Relaxed structures: Hf

Biaxial strain was applied to pure Hf in the (0001) plane. Positive strain is tensile. The atoms and the rest of the lattice relaxed, so that the only stress is the imposed one.

Hf (P63/mmc), -2% biaxial strain in the (0001) plane, relaxed in PBEsol (our DFT code):
{"group": "P6_3/mmc", "cell": {"a": 3.097, "c": 5.069}, "sites": [["Hf", "2c", "1/3", "2/3", 0.25]]}

Hf (P63/mmc), -2% biaxial strain in the (0001) plane, relaxed in AM05 (VASP):
{"group": "P6_3/mmc", "cell": {"a": 3.094, "c": 5.06}, "sites": [["Hf", "2c", "1/3", "2/3", 0.25]]}

Hf (P63/mmc), -2% biaxial strain in the (0001) plane, relaxed in PBE (CP2K):
{"group": "P6_3/mmc", "cell": {"a": 3.144, "c": 5.145}, "sites": [["Hf", "2c", "1/3", "2/3", 0.25]]}

Hf (P63/mmc), -1% biaxial strain in the (0001) plane, relaxed in PBEsol (our DFT code):
{"group": "P6_3/mmc", "cell": {"a": 3.128, "c": 5.032}, "sites": [["Hf", "2c", "1/3", "2/3", 0.25]]}

Hf (P63/mmc), -1% biaxial strain in the (0001) plane, relaxed in AM05 (VASP):
{"group": "P6_3/mmc", "cell": {"a": 3.126, "c": 5.024}, "sites": [["Hf", "2c", "1/3", "2/3", 0.25]]}

Hf (P63/mmc), -1% biaxial strain in the (0001) plane, relaxed in PBE (CP2K):
{"group": "P6_3/mmc", "cell": {"a": 3.176, "c": 5.109}, "sites": [["Hf", "2c", "1/3", "2/3", 0.25]]}

Hf (P63/mmc), +1% biaxial strain in the (0001) plane, relaxed in PBEsol (our DFT code):
{"group": "P6_3/mmc", "cell": {"a": 3.191, "c": 4.964}, "sites": [["Hf", "2c", "1/3", "2/3", 0.25]]}

Hf (P63/mmc), +1% biaxial strain in the (0001) plane, relaxed in AM05 (VASP):
{"group": "P6_3/mmc", "cell": {"a": 3.189, "c": 4.958}, "sites": [["Hf", "2c", "1/3", "2/3", 0.25]]}

Hf (P63/mmc), +1% biaxial strain in the (0001) plane, relaxed in PBE (CP2K):
{"group": "P6_3/mmc", "cell": {"a": 3.24, "c": 5.042}, "sites": [["Hf", "2c", "1/3", "2/3", 0.25]]}

Hf (P63/mmc), +2% biaxial strain in the (0001) plane, relaxed in PBEsol (our DFT code):
{"group": "P6_3/mmc", "cell": {"a": 3.223, "c": 4.931}, "sites": [["Hf", "2c", "1/3", "2/3", 0.25]]}

Hf (P63/mmc), +2% biaxial strain in the (0001) plane, relaxed in AM05 (VASP):
{"group": "P6_3/mmc", "cell": {"a": 3.221, "c": 4.927}, "sites": [["Hf", "2c", "1/3", "2/3", 0.25]]}

Hf (P63/mmc), +2% biaxial strain in the (0001) plane, relaxed in r2SCAN (our DFT code):
{"group": "P6_3/mmc", "cell": {"a": 3.263, "c": 4.978}, "sites": [["Hf", "2c", "1/3", "2/3", 0.25]]}

Hf (P63/mmc), +2% biaxial strain in the (0001) plane, relaxed in PBE (CP2K):
{"group": "P6_3/mmc", "cell": {"a": 3.272, "c": 5.009}, "sites": [["Hf", "2c", "1/3", "2/3", 0.25]]}

Hf (P63/mmc), +2% biaxial strain in the (0001) plane, other dimensions held, relaxed in PBEsol (our DFT code):
{"group": "P6_3/mmc", "cell": {"a": 3.223, "c": 4.997}, "sites": [["Hf", "2c", "1/3", "2/3", 0.25]]}

Hf (P63/mmc), +2% biaxial strain in the (0001) plane, other dimensions held, relaxed in AM05 (VASP):
{"group": "P6_3/mmc", "cell": {"a": 3.221, "c": 4.991}, "sites": [["Hf", "2c", "1/3", "2/3", 0.25]]}

Hf (P63/mmc), +2% biaxial strain in the (0001) plane, other dimensions held, relaxed in PBE (CP2K):
{"group": "P6_3/mmc", "cell": {"a": 3.272, "c": 5.075}, "sites": [["Hf", "2c", "1/3", "2/3", 0.25]]}
